Relaxed structures: BiVO4

A uniaxial stress strained BiVO4 along [100]. Positive strain is tensile. The atoms and the rest of the lattice relaxed, so that the only stress is the imposed one.

BiVO4 (I41/amd), -0.8% uniaxial strain along [100], relaxed in HSE06:
{"group": "Imma", "cell": {"a": 7.251, "b": 7.318, "c": 6.424}, "sites": [["Bi", "4e", 0, 0.25, 0.1243], ["O", "8h", 0, 0.0704, 0.7941], ["O", "8i", 0.1807, 0.25, 0.4575], ["V", "4e", 0, 0.25, 0.6261]]}

BiVO4 (I41/amd), -0.8% uniaxial strain along [100], relaxed in PBEsol:
{"group": "Imma", "cell": {"a": 7.245, "b": 7.31, "c": 6.42}, "sites": [["Bi", "4e", 0, 0.25, 0.1251], ["O", "8h", 0, 0.0689, 0.7955], ["O", "8i", 0.1819, 0.25, 0.4558], ["V", "4e", 0, 0.25, 0.6262]]}

BiVO4 (I41/amd), -0.8% uniaxial strain along [100], relaxed in r2SCAN:
{"group": "Imma", "cell": {"a": 7.245, "b": 7.309, "c": 6.457}, "sites": [["Bi", "4e", 0, 0.25, 0.1249], ["O", "8h", 0, 0.069, 0.7946], ["O", "8i", 0.1819, 0.25, 0.4568], ["V", "4e", 0, 0.25, 0.6262]]}

BiVO4 (I41/amd), -0.8% uniaxial strain along [100], relaxed in PBE0:
{"group": "Imma", "cell": {"a": 7.251, "b": 7.317, "c": 6.425}, "sites": [["Bi", "4e", 0, 0.25, 0.1242], ["O", "8h", 0, 0.0704, 0.794], ["O", "8i", 0.1807, 0.25, 0.4575], ["V", "4e", 0, 0.25, 0.6261]]}

BiVO4 (I41/amd), +0.8% uniaxial strain along [100], relaxed in HSE06:
{"group": "Imma", "cell": {"a": 7.305, "b": 7.368, "c": 6.396}, "sites": [["Bi", "4e", 0, 0.25, 0.1238], ["O", "8h", 0, 0.0713, 0.7945], ["O", "8i", 0.1799, 0.25, 0.457], ["V", "4e", 0, 0.25, 0.6259]]}

BiVO4 (I41/amd), +0.8% uniaxial strain along [100], relaxed in PBEsol:
{"group": "Imma", "cell": {"a": 7.298, "b": 7.362, "c": 6.391}, "sites": [["Bi", "4e", 0, 0.25, 0.1248], ["O", "8h", 0, 0.0697, 0.7958], ["O", "8i", 0.1812, 0.25, 0.4554], ["V", "4e", 0, 0.25, 0.6261]]}

BiVO4 (I41/amd), +0.8% uniaxial strain along [100], relaxed in r2SCAN:
{"group": "Imma", "cell": {"a": 7.298, "b": 7.362, "c": 6.427}, "sites": [["Bi", "4e", 0, 0.25, 0.1246], ["O", "8h", 0, 0.0698, 0.7949], ["O", "8i", 0.1812, 0.25, 0.4564], ["V", "4e", 0, 0.25, 0.626]]}

BiVO4 (I41/amd), +0.8% uniaxial strain along [100], relaxed in PBE0:
{"group": "Imma", "cell": {"a": 7.303, "b": 7.368, "c": 6.397}, "sites": [["Bi", "4e", 0, 0.25, 0.1238], ["O", "8h", 0, 0.0713, 0.7945], ["O", "8i", 0.1799, 0.25, 0.4571], ["V", "4e", 0, 0.25, 0.6259]]}

BiVO4 (I41/amd), +1.6% uniaxial strain along [100], relaxed in HSE06:
{"group": "Imma", "cell": {"a": 7.298, "b": 7.427, "c": 6.384}, "sites": [["Bi", "4e", 0, 0.25, 0.1222], ["O", "8h", 0, 0.0724, 0.7955], ["O", "8i", 0.1801, 0.25, 0.4576], ["V", "4e", 0, 0.25, 0.6266]]}

BiVO4 (I41/amd), +1.6% uniaxial strain along [100], relaxed in PBEsol:
{"group": "Imma", "cell": {"a": 7.293, "b": 7.421, "c": 6.378}, "sites": [["Bi", "4e", 0, 0.25, 0.1244], ["O", "8h", 0, 0.0706, 0.7966], ["O", "8i", 0.1813, 0.25, 0.4558], ["V", "4e", 0, 0.25, 0.6271]]}

BiVO4 (I41/amd), +1.6% uniaxial strain along [100], relaxed in r2SCAN:
{"group": "Imma", "cell": {"a": 7.292, "b": 7.42, "c": 6.414}, "sites": [["Bi", "4e", 0, 0.25, 0.1238], ["O", "8h", 0, 0.0708, 0.7958], ["O", "8i", 0.1813, 0.25, 0.4568], ["V", "4e", 0, 0.25, 0.6269]]}

BiVO4 (I41/amd), +1.6% uniaxial strain along [100], relaxed in PBE0:
{"group": "Imma", "cell": {"a": 7.296, "b": 7.427, "c": 6.385}, "sites": [["Bi", "4e", 0, 0.25, 0.1221], ["O", "8h", 0, 0.0724, 0.7955], ["O", "8i", 0.1802, 0.25, 0.4577], ["V", "4e", 0, 0.25, 0.6267]]}

BiVO4 (I41/amd), +1.6% uniaxial strain along [100], other dimensions held, relaxed in HSE06:
{"group": "Imma", "cell": {"a": 7.31, "b": 7.427, "c": 6.41}, "sites": [["Bi", "4e", 0, 0.25, 0.1218], ["O", "8h", 0, 0.0726, 0.7953], ["O", "8i", 0.1799, 0.25, 0.4579], ["V", "4e", 0, 0.25, 0.6264]]}

BiVO4 (I41/amd), +1.6% uniaxial strain along [100], other dimensions held, relaxed in PBEsol:
{"group": "Imma", "cell": {"a": 7.304, "b": 7.421, "c": 6.405}, "sites": [["Bi", "4e", 0, 0.25, 0.1243], ["O", "8h", 0, 0.0707, 0.7963], ["O", "8i", 0.181, 0.25, 0.456], ["V", "4e", 0, 0.25, 0.6268]]}

BiVO4 (I41/amd), +1.6% uniaxial strain along [100], other dimensions held, relaxed in r2SCAN:
{"group": "Imma", "cell": {"a": 7.304, "b": 7.42, "c": 6.441}, "sites": [["Bi", "4e", 0, 0.25, 0.1236], ["O", "8h", 0, 0.0709, 0.7955], ["O", "8i", 0.1811, 0.25, 0.4571], ["V", "4e", 0, 0.25, 0.6267]]}

BiVO4 (I41/amd), +1.6% uniaxial strain along [100], other dimensions held, relaxed in PBE0:
{"group": "Imma", "cell": {"a": 7.31, "b": 7.427, "c": 6.41}, "sites": [["Bi", "4e", 0, 0.25, 0.1216], ["O", "8h", 0, 0.0726, 0.7953], ["O", "8i", 0.1799, 0.25, 0.458], ["V", "4e", 0, 0.25, 0.6264]]}
